Relaxed structures: NbSi2C3

In NbSi2C3, one Nb atom in 5 was replaced by V, Sb or Ta. All runs used one cell of 30 atoms, in which the atoms and the lattice relaxed.

V substituting for Nb in NbSi2C3 (I-4m2), 1 in 5, spin-polarized, relaxed in PBEsol (VASP):
{"group": "I-4", "cell": {"a": 7.041, "c": 13.813}, "sites": [["C", "2c", 0, 0.5, 0.25], ["C", "4f", 0, 0.5, 0.5952], ["C", "8g", 0.0952, 0.81, 0.4059], ["C", "8g", 0.0971, 0.7981, 0.0952], ["C", "8g", 0.1008, 0.7993, 0.7507], ["Nb", "8g", 0.1074, 0.3021, 0.0007], ["Si", "4e", 0, 0, 0.1713], ["Si", "8g", 0.0985, 0.2983, 0.6711], ["Si", "8g", 0.0988, 0.2987, 0.3288], ["V", "2b", 0, 0, 0.5]]}

Sb substituting for Nb in NbSi2C3 (I-4m2), 1 in 5, relaxed in PBEsol (VASP):
{"group": "I-4", "cell": {"a": 7.027, "c": 14.155}, "sites": [["C", "2c", 0, 0.5, 0.25], ["C", "4f", 0, 0.5, 0.5939], ["C", "8g", 0.0987, 0.799, 0.7482], ["C", "8g", 0.1004, 0.8, 0.1035], ["C", "8g", 0.105, 0.7879, 0.4025], ["Nb", "8g", 0.0895, 0.281, 0.9988], ["Sb", "2b", 0, 0, 0.5], ["Si", "4e", 0, 0, 0.1764], ["Si", "8g", 0.0999, 0.3011, 0.3258], ["Si", "8g", 0.1013, 0.304, 0.6718]]}

Ta substituting for Nb in NbSi2C3 (I-4m2), 1 in 5, relaxed in PBEsol (VASP):
{"group": "I-4", "cell": {"a": 7.068, "c": 13.909}, "sites": [["C", "2c", 0, 0.5, 0.25], ["C", "4f", 0, 0.5, 0.5966], ["C", "8g", 0.1002, 0.8002, 0.7498], ["C", "8g", 0.1003, 0.7997, 0.4046], ["C", "8g", 0.1007, 0.8006, 0.097], ["Nb", "8g", 0.0973, 0.2987, 0.9996], ["Si", "4e", 0, 0, 0.1726], ["Si", "8g", 0.0998, 0.3, 0.3281], ["Si", "8g", 0.1002, 0.3, 0.6721], ["Ta", "2b", 0, 0, 0.5]]}
